Relaxed structures: W4S7Se

One point defect at a time was put into W4S7Se: W vacancy (site 4 of 4); W interstitial. The perfect cell has 24 atoms. Its lattice was held, and the atoms relaxed.

W4S7Se (Cm), relaxed in PBE+D3(BJ) (VASP):
{"group": "Cm", "cell": {"a": 25.074, "b": 3.169, "c": 5.486, "beta": 102.62}, "sites": [["S", "2a", 0.06, 0, 0.3933], ["S", "2a", 0.0601, 0.5, 0.8932], ["S", "2a", 0.1883, 0.5, 0.022], ["S", "2a", 0.1884, 0, 0.5208], ["S", "2a", 0.3129, 0.5, 0.4798], ["S", "2a", 0.4405, 0, 0.1067], ["S", "2a", 0.4416, 0.5, 0.6087], ["Se", "2a", 0.3061, 0, 0.9729], ["W", "2a", 0.1242, 0.5, 0.2908], ["W", "2a", 0.1243, 0, 0.7906], ["W", "2a", 0.3771, 0, 0.7081], ["W", "2a", 0.3772, 0.5, 0.213]]}

A neutral W vacancy (site 4 of 4) in W4S7Se (Cm), 24-atom cell, relaxed in PBE+D3(BJ) (VASP):
23
Lattice="-1.1393 -3.1691 5.3667 1.1393 -3.1691 -5.3667 12.5362 -1.5845 -0.1384" pbc="T T T"
W 10.338 -4.752 -4.305
S 5.542 -3.17 -2.963
S 8.431 -4.758 -2.854
S 2.402 -3.173 -2.892
S 11.506 -4.751 -2.198
W 9.777 -6.336 -1.643
W 9.774 -3.166 -1.65
S 1.528 -4.932 -0.472
S 1.542 -1.431 -0.474
Se 7.68 -6.337 -0.207
Se 7.688 -3.165 -0.212
S 4.592 -4.658 -0.134
S 4.605 -1.664 -0.123
S 10.91 -6.338 0.48
S 10.91 -3.164 0.475
W 9.197 -4.75 1.056
W 2.77 -4.849 1.48
W 2.769 -1.497 1.483
S 1.105 -3.172 2.099
S 7.291 -4.745 2.51
S 4.103 -3.172 2.65
S 10.36 -4.752 3.158
W 2.26 -3.171 4.232

A neutral W interstitial in W4S7Se (Cm), 24-atom cell, spin-polarized, relaxed in PBE+D3(BJ) (VASP) (doubtful: the cells may differ in a second way, such as a distortion that only some of them made, so their differences needn't come from the stated change):
25
Lattice="-1.1393 -3.1691 5.3667 1.1393 -3.1691 -5.3667 12.5362 -1.5845 -0.1384" pbc="T T T"
S 5.86 -3.931 -4.812
W 3.912 -3.929 -3.42
S 2.143 -2.391 -2.778
S 11.692 -5.511 -2.625
S 5.222 -5.523 -2.159
S 5.225 -2.335 -2.161
W 9.921 -3.978 -2.116
W 3.33 -5.565 -0.653
W 3.332 -2.296 -0.655
Se 7.85 -3.936 -0.638
S 1.588 -3.929 -0.177
S 1.567 -0.763 -0.122
S 11.07 -7.142 0.015
S 11.068 -3.888 0.017
S 4.654 -3.93 0.547
W 9.355 -5.516 0.631
W 9.329 -2.346 0.686
W -0.216 -3.93 1.366
W 2.739 -3.927 1.993
S 7.448 -5.514 2.072
S 7.378 -2.343 2.065
S 1.001 -2.297 2.59
S 10.525 -5.516 2.794
W 8.784 -3.88 3.247
Se 6.714 -3.925 4.726
